Relaxed structures: Hf5TiN6

One point defect at a time was put into Hf5TiN6: Hf vacancy (site 2 of 2); B interstitial. The perfect cell has 48 atoms. Its lattice was held, and the atoms relaxed.

Hf5TiN6 (R32), relaxed in r2SCAN:
{"group": "R32", "cell": {"a": 5.391, "c": 16.165}, "sites": [["Hf", "6c", 0, 0, 0.1665], ["Hf", "9d", 0, 0.3346, 0], ["N", "18f", 0.0005, 0.6696, 0.5826], ["Ti", "3b", 0, 0, 0.5]]}

Hf5TiN6 (R32), relaxed in PBEsol:
{"group": "R32", "cell": {"a": 5.361, "c": 16.056}, "sites": [["Hf", "6c", 0, 0, 0.1666], ["Hf", "9d", 0, 0.3343, 0], ["N", "18f", 0.0004, 0.6706, 0.5824], ["Ti", "3b", 0, 0, 0.5]]}

A neutral Hf vacancy (site 2 of 2) in Hf5TiN6 (R32), 48-atom cell, relaxed in r2SCAN:
{"group": "R3", "cell": {"a": 10.781, "c": 16.165}, "sites": [["Hf", "3a", 0, 0, 0.834], ["Hf", "9b", 0.0006, 0.5026, 0.1667], ["Hf", "9b", 0.0007, 0.3306, 0.6665], ["Hf", "9b", 0.0007, 0.832, 0.6662], ["Hf", "9b", 0.0063, 0.4994, 0.8323], ["Hf", "9b", 0.1631, 0.1622, 0.3297], ["Hf", "9b", 0.1642, 0.1637, 0.0034], ["N", "9b", 0.0001, 0.1637, 0.5822], ["N", "9b", 0.0005, 0.166, 0.4176], ["N", "9b", 0.0007, 0.1678, 0.9157], ["N", "9b", 0.0048, 0.6682, 0.7512], ["N", "9b", 0.0058, 0.6691, 0.9154], ["N", "9b", 0.1602, 0.4913, 0.9177], ["N", "9b", 0.1603, 0.4906, 0.7488], ["N", "9b", 0.1656, 0.0002, 0.7507], ["Ti", "3a", 0, 0, 0.5001], ["Ti", "9b", 0.1626, 0.3372, 0.8357]]}

A neutral Hf vacancy (site 2 of 2) in Hf5TiN6 (R32), 48-atom cell, relaxed in PBEsol:
{"group": "R3", "cell": {"a": 10.723, "c": 16.056}, "sites": [["Hf", "3a", 0, 0, 0.834], ["Hf", "9b", 0.0002, 0.8359, 0.0035], ["Hf", "9b", 0.0005, 0.5023, 0.1667], ["Hf", "9b", 0.0005, 0.8323, 0.6663], ["Hf", "9b", 0.0006, 0.3309, 0.6666], ["Hf", "9b", 0.0065, 0.5001, 0.8324], ["Hf", "9b", 0.1639, 0.1629, 0.3298], ["N", "9b", 0.0003, 0.1653, 0.4176], ["N", "9b", 0.0006, 0.1663, 0.7509], ["N", "9b", 0.0011, 0.1682, 0.9158], ["N", "9b", 0.0046, 0.6688, 0.7513], ["N", "9b", 0.0053, 0.6695, 0.9154], ["N", "9b", 0.1611, 0.492, 0.9173], ["N", "9b", 0.1615, 0.4911, 0.7493], ["N", "9b", 0.1635, 0, 0.5819], ["Ti", "3a", 0, 0, 0.4996], ["Ti", "9b", 0.164, 0.3379, 0.8352]]}

A neutral B interstitial in Hf5TiN6 (R32), 48-atom cell, relaxed in r2SCAN:
49
Lattice="5.3907 -3.1123 5.3884 0 6.2247 5.3884 -5.3907 -3.1123 5.3884" pbc="T T T"
Ti -2.082 -1.556 2.695
Ti 2.683 -1.556 2.694
Hf 0.139 0.04 2.68
N 0.973 -1.569 4.044
N -1.692 0 4.037
N 0.927 1.587 4.026
Hf -3.547 -3.09 5.37
Hf -0.87 -1.534 5.405
Hf 4.468 -1.547 5.4
Hf -3.567 -0.006 5.39
Hf 1.82 -0.013 5.402
Hf -0.846 1.556 5.389
Hf -0.87 4.646 5.373
N -1.825 -3.105 6.737
N 3.699 -3.122 6.744
N -4.481 -1.525 6.709
N -1.767 0.031 6.748
N -1.692 3.113 6.741
N 0.973 4.681 6.733
N 0.915 -1.553 6.763
N 3.618 -0.017 6.758
N 0.927 1.525 6.751
Hf -0.12 -2.983 8.083
Hf 2.723 -1.597 8.099
Hf -2.685 -1.509 8.081
Ti 0.015 -0.01 8.101
Hf 2.706 1.509 8.083
Hf -2.668 1.598 8.067
Hf 0.139 3.073 8.097
N 0.701 -4.661 9.386
N -1.832 -3.102 9.427
N 0.917 -1.545 9.428
N -1.773 0.017 9.407
N 3.624 -0.031 9.418
N -4.475 1.553 9.403
N -1.692 3.122 9.422
N 3.565 3.105 9.428
N 0.909 1.525 9.456
Hf -0.89 -1.556 10.777
Hf -3.571 0.013 10.763
Hf 1.823 0.006 10.775
Hf -0.923 1.546 10.765
Hf 1.844 3.09 10.796
N 0.917 -1.567 12.126
N -1.832 -0.01 12.127
N 0.7 1.549 12.167
Ti 0.015 -3.102 13.453
Hf -0.12 -0.13 13.471
B 1.385 1.555 13.47

A neutral B interstitial in Hf5TiN6 (R32), 48-atom cell, relaxed in PBEsol:
49
Lattice="5.3613 -3.0954 5.352 0 6.1907 5.352 -5.3613 -3.0954 5.352" pbc="T T T"
Ti -2.061 -1.548 2.676
Ti 2.68 -1.548 2.676
Hf 0.137 0.036 2.664
N 0.975 -1.56 4.015
N -1.683 -0.002 4.012
N 0.92 1.583 3.998
Hf -3.537 -3.073 5.33
Hf -3.548 -0.003 5.349
Hf -0.863 4.626 5.335
Hf -0.863 -1.531 5.37
Hf 4.442 -1.539 5.365
Hf 1.808 -0.01 5.366
Hf -0.845 1.548 5.352
N -1.822 -3.092 6.692
N 3.676 -3.104 6.697
N -4.457 -1.511 6.666
N 0.907 -1.536 6.719
N -1.752 0.028 6.704
N 3.603 -0.015 6.716
N 0.92 1.513 6.706
N -1.683 3.097 6.692
N 0.975 4.656 6.688
B 1.383 -4.643 8.028
Hf -0.118 -2.972 8.03
Hf 2.708 -1.59 8.043
Hf -2.673 -1.502 8.024
Ti -5.344 0.004 8.012
Ti 0.018 -0.004 8.044
Hf 2.688 1.502 8.032
Hf -2.653 1.59 8.013
Hf 0.137 3.059 8.04
N 0.705 -4.635 9.33
N -1.758 0.015 9.34
N -4.455 1.536 9.337
N -1.827 -3.088 9.361
N 0.906 -1.527 9.362
N 3.609 -0.028 9.352
N 0.904 1.511 9.39
N -1.685 3.105 9.359
N 3.539 3.092 9.364
Hf -0.887 -1.548 10.704
Hf -3.553 0.01 10.69
Hf 1.813 0.003 10.707
Hf -0.919 1.539 10.691
Hf 1.825 3.073 10.726
N 0.906 -1.568 12.046
N -1.827 -0.007 12.047
N 0.705 1.54 12.078
Hf -0.119 -0.124 13.378
